Monoclinic Pd8SnPb3Ge4 from first principles

This crystal was built from Pd2SnGe (Pmn21; itself made from PdSn by substitution) by replacing 75% of the Sn by Pb in an ordered pattern.

Method
VASP relaxed the cell in LDA, with PBE PAW potentials (Ge_d, Pd, Sn_d, Pb_d), a 500 eV cutoff, Gaussian smearing of 0.1 eV. A copy was also relaxed with the machine-learned potential PET-OMAD-S.

Computing times, on virtual CPUs of a shared server
Method | k-points | One run
LDA (VASP) | 5×5×5 | 3 min on 6 CPUs
PET-OMAD-S | n/a | under 1 s on 1 CPU
One run is the wall time to compute the 16-atom cell from scratch, at fixed geometry with those k-points, plus any analysis of its bands, orbitals and charges, which differs between methods.

The density of states is a broadened average over interpolated bands, and can be 20% or more from the value at the Fermi level itself.

Structure
The crystal is monoclinic (Cm). Its primitive cell in extended XYZ format, in Å:
16
Lattice="-3.5441 6.3382 -0.0028 -3.5441 -6.3382 0.0028 3.5441 -0.0026 6.2691" pbc="T T T"
Ge -1.772 -2.85 3.646
Ge -1.772 3.633 3.649
Ge -3.545 -3.57 0.5
Ge -3.544 2.769 0.498
Pd 0.068 4.593 5.097
Pd -0.068 -1.745 5.1
Pd -1.772 -1.902 1.162
Pd -5.316 -1.828 1.15
Pd -0.09 1.853 4.332
Pd -3.454 1.853 4.332
Pd -1.772 -4.621 1.94
Pd -1.772 1.808 1.957
Pb -3.51 -0.31 2.624
Pb -0.034 -0.31 2.624
Pb 1.772 0.306 5.754
Sn -1.772 0.301 5.788

Properties
Formation energy (eV/atom): LDA gives −0.424, PET-OMAD-S gives −0.426
Volume per atom (Å³): LDA gives 17.60, PET-OMAD-S gives 18.00
Bulk modulus (GPa): PET-OMAD-S gives 112
Density of states within 0.4 eV of E_F (states/eV per atom): LDA gives 0.30

It has no band gap in LDA. Local-orbital PBE in the program SIESTA disagrees on the volume per atom, giving 19.33 Å³.

Stability
At 0 K, PET-OMAD-S finds no imaginary vibration at the zone centre.